GdAg2Zn9 (P63/mmc)

The starting structure is that of Mg2LaCu9 (P63/mmc), with La replaced by Gd, Cu replaced by Zn, and Mg replaced by Ag.

Method
VASP relaxed the atoms and the lattice in PBE+U, with PBE PAW potentials (Zn, Ag, Gd), a 520 eV cutoff, Gaussian smearing of 0.1 eV, U = 6 eV on Gd f and 6×6×2 k-points along the computed cell's own vectors. The spins are collinear and spin–orbit coupling is left out, so no moment has an orbital part. An atom's moment is the part within a sphere round it, so the atoms' moments needn't add up to the cell's. In a test, a search of spin orders like the one below ended with antiparallel spins for three in four known antiferromagnets, and with parallel ones for seven in eight ferromagnets.

Computing times, on virtual CPUs of a shared Intel Xeon server
Method | k-points | Work | Runs | Total CPU time
PBE+U (VASP) | 6×6×2 | 1 cell of 24 atoms, relaxed | 4 | 6.2 h
A total includes any relaxation, mostly from another method's geometry, and further runs for band edges, spin states, other properties or references, whose cells and meshes can differ.

The PBE+U formation energy is against the pure elements, each relaxed by the same method, and has no fitted corrections. In a test on known compounds, such values lay typically 0.05 eV per atom from measured enthalpies, and over 0.18 in one case of ten. It doesn't show whether the crystal is stable against other compounds.

Structure
The crystal is hexagonal (P63/mmc). Its 24-atom cell in POSCAR format:
GdAg2Zn9
1.0
5.2619 0 0
-2.631 4.557 0
0 0 16.6008
Zn Ag Gd
18 4 2
Direct
0 0 0.5
0 0 0
0 0 0.75
0 0 0.25
0.6667 0.3333 0.75
0.3333 0.6667 0.25
0.3396 0.1698 0.6201
0.1698 0.3396 0.1201
0.1698 0.8302 0.1201
0.8302 0.1698 0.6201
0.8302 0.6604 0.6201
0.6604 0.8302 0.3799
0.1698 0.3396 0.3799
0.6604 0.8302 0.1201
0.1698 0.8302 0.3799
0.8302 0.1698 0.8799
0.3396 0.1698 0.8799
0.8302 0.6604 0.8799
0.6667 0.3333 0.0427
0.3333 0.6667 0.5427
0.3333 0.6667 0.9573
0.6667 0.3333 0.4573
0.6667 0.3333 0.25
0.3333 0.6667 0.75

Spin moments in μB, in the same order of atoms:
PBE+U: 0.00 0.00 0.00 0.00 0.00 0.00 0.00 0.00 0.00 0.00 0.00 0.00 0.00 0.00 0.00 0.00 0.00 0.00 0.00 0.00 0.00 0.00 6.96 6.96

Results
Property | Method and value
Net spin moment of the 24-atom cell | PBE+U gives 14.70 μB
Formation energy | PBE+U gives −0.148 eV/atom
Volume | PBE+U gives 16.59 Å³ per atom

In PBE+U the state given has parallel spins, and no gap or one of under 0.1 eV. Its spins started with sizes of 7 μB on Gd. The crystal was first relaxed from a start with parallel spins, and one other pattern of signs was then tried at that geometry. The first state is the one given. The other had antiparallel spins that cancel, and lay 4 meV per atom of Gd above it. So small a difference leaves the true order open. The relaxation kept the symmetry of the atoms and their starting spins. Any distortions of under 0.02 Å were then averaged out.